Relaxed structures: PbSnMgTe3

Biaxial strain was applied to PbSnMgTe3 in the (100) plane. Positive strain is tensile. Indices refer to the conventional cell of the ordered crystal (Imm2). The atoms and the rest of the lattice relaxed, so that the only stress is the imposed one.

PbSnMgTe3 (Imm2), relaxed in HSE06 (VASP):
{"group": "Imm2", "cell": {"a": 4.423, "b": 6.343, "c": 13.3}, "sites": [["Mg", "2b", 0, 0.5, 0.3352], ["Pb", "2b", 0, 0.5, 0.0025], ["Sn", "2b", 0, 0.5, 0.6671], ["Te", "2a", 0, 0, 0.328], ["Te", "2a", 0, 0, 0.6826], ["Te", "2a", 0, 0, 0.9846]]}

PbSnMgTe3 (Imm2), relaxed in vdW-DF2 (VASP):
{"group": "Imm2", "cell": {"a": 4.579, "b": 6.633, "c": 13.995}, "sites": [["Mg", "2b", 0, 0.5, 0.3395], ["Pb", "2b", 0, 0.5, 0.0071], ["Sn", "2b", 0, 0.5, 0.6713], ["Te", "2a", 0, 0, 0.326], ["Te", "2a", 0, 0, 0.6804], ["Te", "2a", 0, 0, 0.9757]]}

PbSnMgTe3 (Imm2), +1% biaxial strain in the (100) plane, relaxed in HSE06 (VASP):
{"group": "Imm2", "cell": {"a": 4.394, "b": 6.407, "c": 13.432}, "sites": [["Mg", "2b", 0, 0.5, 0.3354], ["Pb", "2b", 0, 0.5, 0.0025], ["Sn", "2b", 0, 0.5, 0.6677], ["Te", "2a", 0, 0, 0.3279], ["Te", "2a", 0, 0, 0.6826], ["Te", "2a", 0, 0, 0.9839]]}

PbSnMgTe3 (Imm2), +1% biaxial strain in the (100) plane, relaxed in PBEsol (VASP):
{"group": "Imm2", "cell": {"a": 4.366, "b": 6.346, "c": 13.29}, "sites": [["Mg", "2b", 0, 0.5, 0.3347], ["Pb", "2b", 0, 0.5, 0.0022], ["Sn", "2b", 0, 0.5, 0.6657], ["Te", "2a", 0, 0, 0.3286], ["Te", "2a", 0, 0, 0.6821], ["Te", "2a", 0, 0, 0.9868]]}

PbSnMgTe3 (Imm2), +1% biaxial strain in the (100) plane, relaxed in r2SCAN (VASP):
{"group": "Imm2", "cell": {"a": 4.404, "b": 6.429, "c": 13.484}, "sites": [["Mg", "2b", 0, 0.5, 0.3353], ["Pb", "2b", 0, 0.5, 0.0027], ["Sn", "2b", 0, 0.5, 0.6676], ["Te", "2a", 0, 0, 0.3278], ["Te", "2a", 0, 0, 0.6825], ["Te", "2a", 0, 0, 0.9841]]}

PbSnMgTe3 (Imm2), +1% biaxial strain in the (100) plane, relaxed in vdW-DF2 (VASP):
{"group": "Imm2", "cell": {"a": 4.558, "b": 6.701, "c": 14.136}, "sites": [["Mg", "2b", 0, 0.5, 0.3406], ["Pb", "2b", 0, 0.5, 0.008], ["Sn", "2b", 0, 0.5, 0.6728], ["Te", "2a", 0, 0, 0.3252], ["Te", "2a", 0, 0, 0.6792], ["Te", "2a", 0, 0, 0.9742]]}

PbSnMgTe3 (Imm2), +2% biaxial strain in the (100) plane, relaxed in HSE06 (VASP):
{"group": "Imm2", "cell": {"a": 4.367, "b": 6.47, "c": 13.565}, "sites": [["Mg", "2b", 0, 0.5, 0.3356], ["Pb", "2b", 0, 0.5, 0.0027], ["Sn", "2b", 0, 0.5, 0.6684], ["Te", "2a", 0, 0, 0.3277], ["Te", "2a", 0, 0, 0.6824], ["Te", "2a", 0, 0, 0.9831]]}

PbSnMgTe3 (Imm2), +2% biaxial strain in the (100) plane, relaxed in PBEsol (VASP):
{"group": "Imm2", "cell": {"a": 4.336, "b": 6.409, "c": 13.422}, "sites": [["Mg", "2b", 0, 0.5, 0.3347], ["Pb", "2b", 0, 0.5, 0.0021], ["Sn", "2b", 0, 0.5, 0.666], ["Te", "2a", 0, 0, 0.3286], ["Te", "2a", 0, 0, 0.6821], ["Te", "2a", 0, 0, 0.9864]]}

PbSnMgTe3 (Imm2), +2% biaxial strain in the (100) plane, relaxed in r2SCAN (VASP):
{"group": "Imm2", "cell": {"a": 4.377, "b": 6.493, "c": 13.617}, "sites": [["Mg", "2b", 0, 0.5, 0.3356], ["Pb", "2b", 0, 0.5, 0.003], ["Sn", "2b", 0, 0.5, 0.6685], ["Te", "2a", 0, 0, 0.3276], ["Te", "2a", 0, 0, 0.6822], ["Te", "2a", 0, 0, 0.9831]]}

PbSnMgTe3 (Imm2), +2% biaxial strain in the (100) plane, relaxed in vdW-DF2 (VASP):
{"group": "Imm2", "cell": {"a": 4.538, "b": 6.767, "c": 14.276}, "sites": [["Mg", "2b", 0, 0.5, 0.3419], ["Pb", "2b", 0, 0.5, 0.0091], ["Sn", "2b", 0, 0.5, 0.6744], ["Te", "2a", 0, 0, 0.3244], ["Te", "2a", 0, 0, 0.6779], ["Te", "2a", 0, 0, 0.9723]]}

PbSnMgTe3 (Imm2), +3% biaxial strain in the (100) plane, relaxed in HSE06 (VASP):
{"group": "Imm2", "cell": {"a": 4.342, "b": 6.533, "c": 13.698}, "sites": [["Mg", "2b", 0, 0.5, 0.336], ["Pb", "2b", 0, 0.5, 0.0031], ["Sn", "2b", 0, 0.5, 0.6694], ["Te", "2a", 0, 0, 0.3274], ["Te", "2a", 0, 0, 0.6821], ["Te", "2a", 0, 0, 0.982]]}

PbSnMgTe3 (Imm2), +3% biaxial strain in the (100) plane, relaxed in PBEsol (VASP):
{"group": "Imm2", "cell": {"a": 4.308, "b": 6.472, "c": 13.553}, "sites": [["Mg", "2b", 0, 0.5, 0.3348], ["Pb", "2b", 0, 0.5, 0.0021], ["Sn", "2b", 0, 0.5, 0.6665], ["Te", "2a", 0, 0, 0.3285], ["Te", "2a", 0, 0, 0.6821], ["Te", "2a", 0, 0, 0.986]]}

PbSnMgTe3 (Imm2), +3% biaxial strain in the (100) plane, relaxed in r2SCAN (VASP):
{"group": "Imm2", "cell": {"a": 4.352, "b": 6.557, "c": 13.751}, "sites": [["Mg", "2b", 0, 0.5, 0.3361], ["Pb", "2b", 0, 0.5, 0.0035], ["Sn", "2b", 0, 0.5, 0.6695], ["Te", "2a", 0, 0, 0.3272], ["Te", "2a", 0, 0, 0.6818], ["Te", "2a", 0, 0, 0.9819]]}

PbSnMgTe3 (Imm2), +3% biaxial strain in the (100) plane, relaxed in vdW-DF2 (VASP):
{"group": "Imm2", "cell": {"a": 4.522, "b": 6.833, "c": 14.416}, "sites": [["Mg", "2b", 0, 0.5, 0.343], ["Pb", "2b", 0, 0.5, 0.0101], ["Sn", "2b", 0, 0.5, 0.6759], ["Te", "2a", 0, 0, 0.3236], ["Te", "2a", 0, 0, 0.6766], ["Te", "2a", 0, 0, 0.9708]]}

PbSnMgTe3 (Imm2), +3% biaxial strain in the (100) plane, other dimensions held, relaxed in HSE06 (VASP):
{"group": "Imm2", "cell": {"a": 4.423, "b": 6.533, "c": 13.698}, "sites": [["Mg", "2b", 0, 0.5, 0.337], ["Pb", "2b", 0, 0.5, 0.0039], ["Sn", "2b", 0, 0.5, 0.6707], ["Te", "2a", 0, 0, 0.3267], ["Te", "2a", 0, 0, 0.6808], ["Te", "2a", 0, 0, 0.9809]]}

PbSnMgTe3 (Imm2), +3% biaxial strain in the (100) plane, other dimensions held, relaxed in PBEsol (VASP):
{"group": "Imm2", "cell": {"a": 4.396, "b": 6.472, "c": 13.553}, "sites": [["Mg", "2b", 0, 0.5, 0.335], ["Pb", "2b", 0, 0.5, 0.002], ["Sn", "2b", 0, 0.5, 0.6671], ["Te", "2a", 0, 0, 0.3283], ["Te", "2a", 0, 0, 0.6816], ["Te", "2a", 0, 0, 0.986]]}

PbSnMgTe3 (Imm2), +3% biaxial strain in the (100) plane, other dimensions held, relaxed in r2SCAN (VASP):
{"group": "Imm2", "cell": {"a": 4.433, "b": 6.557, "c": 13.751}, "sites": [["Mg", "2b", 0, 0.5, 0.3371], ["Pb", "2b", 0, 0.5, 0.0043], ["Sn", "2b", 0, 0.5, 0.671], ["Te", "2a", 0, 0, 0.3265], ["Te", "2a", 0, 0, 0.6806], ["Te", "2a", 0, 0, 0.9806]]}

PbSnMgTe3 (Imm2), +3% biaxial strain in the (100) plane, other dimensions held, relaxed in vdW-DF2 (VASP):
{"group": "Imm2", "cell": {"a": 4.579, "b": 6.833, "c": 14.416}, "sites": [["Mg", "2b", 0, 0.5, 0.3445], ["Pb", "2b", 0, 0.5, 0.0107], ["Sn", "2b", 0, 0.5, 0.6767], ["Te", "2a", 0, 0, 0.323], ["Te", "2a", 0, 0, 0.675], ["Te", "2a", 0, 0, 0.9699]]}
